Mg2ZrVN4 (P2/m)

This crystal was derived from Mg2ZrTiN4 (P2/m) by replacing Ti by V.

How was it computed?
Structure relaxed by r2SCAN in the program VASP. Relaxed separately: the machine-learned potential SevenNet-0.

Computing times, on virtual CPUs of a shared Intel Xeon server
Method | k-points | One run
r2SCAN (VASP) | 8×12×8 | not given
LAK (VASP) | 8×12×8 | not given
MS-PBEl (VASP) | 8×12×8 | not given
SevenNet-0 | n/a | under 1 s on 1 CPU
PBEsol+DMFT (w2dynamics) | 12×8×8 | 8.3 min on 8 CPUs
One run is the wall time to compute the 8-atom cell from scratch, at fixed geometry with those k-points, plus any analysis of its bands, orbitals and charges, which differs between methods. DMFT's k-points and times are for primitive cells, which can have fewer atoms, and one run covers its bands and all the iterations of its loop.

The density of states is a broadened average over interpolated bands, and can be 20% or more from the value at the Fermi level itself.

Where are the atoms?
The crystal is monoclinic (P2/m). Its primitive cell in extended XYZ format, in Å:
8
Lattice="5.3537 0 0.0304 0 3.0689 0 -1.7637 0 5.0027" pbc="T T T"
N 0.098 0 3.703
N 3.492 0 1.33
N 0.95 1.534 1.341
N 2.64 1.534 3.692
Mg 0 0 0
Mg -0.882 1.534 2.501
V 1.795 0 2.517
Zr 2.677 1.534 0.015

What does the calculation predict?
Property | Method and value
Formation energy (eV/atom) | r2SCAN gives −1.347, SevenNet-0 gives −1.128
Volume per atom (Å³) | r2SCAN gives 10.29, SevenNet-0 gives 10.69
Bulk modulus (GPa) | SevenNet-0 gives 205
Density of states at E_F (states/eV per atom) | r2SCAN gives 0.39

It has no band gap in r2SCAN, and the states at the Fermi level are mainly V d. Dynamical mean-field theory (PBEsol+DMFT in w2dynamics; U = 5.8 eV and J = 0.64 eV on V d; a static U of 6 eV on N p) describes the paramagnet at 600 K. Such results depend on U and J, and some true Mott insulators stay metals. The paramagnet is a Fermi liquid. It has a mass enhancement of 1.6 and no large unscreened d moment.

What is known of its stability?
At 0 K, SevenNet-0 finds it unstable, with imaginary vibration at the zone centre (down to 158i cm⁻¹).